Relaxed structures: SnGe11

In SnGe11, one Ge atom in 22 (site 4 of 6) was replaced by B, In or Sb. All runs used one cell of 24 atoms, in which the atoms and the lattice relaxed.

SnGe11 (C2), relaxed in r2SCAN:
{"group": "C2", "cell": {"a": 8.528, "b": 8.57, "c": 7.103, "beta": 91.27}, "sites": [["Ge", "2b", 0, 0.9154, 0.5], ["Ge", "4c", 0.0827, 0.5028, 0.251], ["Ge", "4c", 0.1016, 0.2777, 0.74], ["Ge", "4c", 0.1057, 0.7274, 0.7433], ["Ge", "4c", 0.228, 0.1012, 0.5029], ["Ge", "4c", 0.2406, 0.8916, 0.9925], ["Sn", "2a", 0, 0.0835, 0]]}

SnGe11 (C2), relaxed in PBEsol:
{"group": "C2", "cell": {"a": 8.482, "b": 8.538, "c": 6.957, "beta": 91.1}, "sites": [["Ge", "2b", 0, 0.9102, 0.5], ["Ge", "4c", 0.0881, 0.5033, 0.2496], ["Ge", "4c", 0.0986, 0.2789, 0.7217], ["Ge", "4c", 0.1022, 0.7277, 0.7578], ["Ge", "4c", 0.2286, 0.0957, 0.4872], ["Ge", "4c", 0.2403, 0.8939, 0.0077], ["Sn", "2a", 0, 0.0908, 0]]}

B substituting for Ge (site 4 of 6) in SnGe11 (C2), 1 in 22, relaxed in r2SCAN:
24
Lattice="8.4664 -0.0054 -0.0991 0.0051 -8.5078 -0.0242 -4.1513 4.2363 -6.879" pbc="T T T"
Sn -4.091 -3.557 -6.862
Ge -1.9 -0.866 -6.897
Sn 0.373 0.538 -6.884
Ge 2.29 3.323 -6.937
Ge 3.156 -1.745 -5.463
Ge 4.972 -0.029 -5.25
Ge 0.768 -4.274 -5.214
Ge -0.825 -2.345 -5.181
Ge 3.431 1.935 -5.198
Ge -0.74 2.254 -5.127
Ge 2.358 -3.309 -3.584
Ge 4.255 -4.949 -3.514
Ge 6.202 -3.404 -3.54
Ge 1.965 0.853 -3.463
Ge 0.02 -0.752 -3.424
Ge -1.911 0.846 -3.407
Ge 5.09 -1.896 -1.894
Ge 0.892 -6.113 -1.844
Ge 0.864 -2.411 -1.751
Ge 5.222 -6.462 -1.714
Ge 3.578 0.073 -1.728
Ge -0.839 -4.331 -1.612
B 6.27 -5.214 -0.288
Ge 2.056 -0.997 -0.069

B substituting for Ge (site 4 of 6) in SnGe11 (C2), 1 in 22, relaxed in PBEsol:
24
Lattice="8.4459 -0.0125 -0.0757 0.0122 -8.489 -0.0308 -4.1615 4.2244 -6.682" pbc="T T T"
Sn -4.081 -3.491 -6.658
Sn 0.391 0.596 -6.642
Ge -2.122 3.239 -6.603
Ge -0.79 -2.334 -5.156
Ge 3.116 -1.709 -5.203
Ge 3.457 1.923 -5.155
Ge 0.814 -4.255 -5.075
Ge 4.995 -0.056 -5.078
Ge -0.706 2.257 -4.808
Ge 6.186 -3.447 -3.544
Ge 1.96 0.79 -3.473
Ge 4.238 -4.99 -3.406
Ge 2.367 -3.329 -3.364
Ge 0.022 -0.814 -3.309
Ge -1.923 0.765 -3.169
Ge 5.001 -1.892 -1.973
Ge 0.86 -6.083 -1.934
Ge -0.887 -4.326 -1.568
Ge 0.826 -2.438 -1.566
Ge 3.509 0.081 -1.634
Ge 5.163 -6.458 -1.548
B 6.241 -5.194 -0.209
Ge 2.265 -5.024 -0.151
Ge 6.43 -0.886 -0.183

In substituting for Ge (site 4 of 6) in SnGe11 (C2), 1 in 22, relaxed in r2SCAN:
24
Lattice="8.5817 0.0362 -0.0616 -0.0362 -8.5813 0.032 -4.2204 4.2989 -7.1668" pbc="T T T"
Sn 4.287 -3.508 -7.196
Ge 2.301 3.365 -7.151
Ge -2.044 -0.957 -7.11
In 2.108 -0.936 -7.095
Ge 0.757 -4.245 -5.363
Ge 5.06 0.037 -5.403
Ge 3.442 1.972 -5.376
Ge -0.868 -2.318 -5.323
Ge -0.878 2.471 -5.317
Ge 3.58 -1.942 -5.167
Ge 4.323 -5.032 -3.603
Ge 2.373 -3.447 -3.598
Ge 6.295 -3.418 -3.603
Ge 0.032 -0.68 -3.632
Ge -1.934 0.894 -3.635
Ge 1.981 0.892 -3.607
Ge 5.152 -6.642 -1.88
Ge 0.832 -6.172 -1.855
Ge 0.92 -2.286 -1.906
Ge 5.191 -1.889 -1.905
Ge 3.589 0.04 -1.9
Ge -0.688 -4.169 -1.759
Sn 4.115 -3.482 -0.054
Ge 2.066 -0.898 -0.134

In substituting for Ge (site 4 of 6) in SnGe11 (C2), 1 in 22, relaxed in PBEsol:
24
Lattice="8.573 0.0353 -0.0449 -0.0351 -8.6109 0.0247 -4.2285 4.3092 -6.878" pbc="T T T"
Ge -2.197 3.449 -6.87
In 2.043 -0.887 -6.544
Ge 3.49 1.98 -5.284
Ge 0.8 -4.274 -5.152
Ge -0.846 -2.36 -5.243
Ge 5.118 0.055 -5.211
Ge -0.857 2.489 -4.966
Ge 3.699 -1.965 -4.769
Ge 6.269 -3.499 -3.574
Ge 1.973 0.826 -3.61
Ge 0.01 -0.74 -3.497
Ge 4.308 -5.109 -3.425
Ge -1.929 0.853 -3.352
Ge 2.363 -3.515 -3.314
Ge 0.773 -6.162 -1.983
Ge 5.152 -1.857 -1.998
Ge 3.527 0.046 -1.804
Ge 0.873 -2.3 -1.709
Ge 5.113 -6.676 -1.624
Ge -0.763 -4.19 -1.63
Sn 8.492 -7.751 -0.055
Ge 2.198 -5.27 -0.11
Sn 4.103 -3.424 -0.098
Ge 6.533 -0.901 -0.115

Sb substituting for Ge (site 4 of 6) in SnGe11 (C2), 1 in 22, relaxed in r2SCAN:
24
Lattice="8.6358 0.0086 -0.085 -0.0085 -8.6716 0.0135 -4.241 4.3427 -7.0614" pbc="T T T"
Sb 2.12 -0.907 -7.076
Ge 2.328 3.399 -7.061
Ge -2.025 -0.957 -7.013
Ge 0.784 -4.284 -5.328
Ge -0.832 -2.35 -5.268
Ge 5.118 0.058 -5.347
Ge 3.466 1.961 -5.31
Ge -0.826 2.473 -5.216
Ge 3.7 -2.014 -5.116
Ge 4.33 -5.077 -3.585
Ge 6.28 -3.45 -3.632
Ge 0.048 -0.734 -3.552
Ge -1.894 0.879 -3.556
Ge 2.005 0.862 -3.554
Ge 2.36 -3.496 -3.547
Ge 5.186 -6.747 -1.929
Ge 0.902 -6.257 -1.859
Ge -0.666 -4.292 -1.866
Ge 5.245 -1.886 -1.914
Ge 0.919 -2.338 -1.816
Ge 3.598 -0.001 -1.823
Sn 4.134 -3.494 -0.117
Ge 2.063 -0.912 -0.056
Sn -0.022 -7.948 -0.016

Sb substituting for Ge (site 4 of 6) in SnGe11 (C2), 1 in 22, relaxed in PBEsol:
24
Lattice="8.5982 -0.0066 -0.0566 0.0068 -8.6359 0.0094 -4.2516 4.3292 -6.8851" pbc="T T T"
Ge -2.204 3.442 -6.796
Sb 2.082 -0.885 -6.742
Ge 3.468 1.952 -5.265
Ge 0.813 -4.281 -5.194
Ge -0.791 -2.341 -5.243
Ge 5.114 0.05 -5.213
Ge -0.796 2.437 -4.952
Ge 3.745 -2.034 -4.812
Ge 6.25 -3.504 -3.654
Ge 1.981 0.816 -3.561
Ge 4.298 -5.1 -3.47
Ge 0.03 -0.775 -3.441
Ge 2.32 -3.539 -3.326
Ge -1.923 0.814 -3.349
Ge 0.882 -6.204 -1.951
Ge 5.217 -1.837 -2.024
Ge -0.72 -4.271 -1.81
Ge 5.134 -6.716 -1.749
Ge 3.521 0.001 -1.747
Ge 0.871 -2.327 -1.64
Sn 4.126 -3.419 -0.161
Ge 2.23 -5.266 -0.057
Ge 6.553 -0.933 -0.091
Sn -0.012 -7.847 -0.031
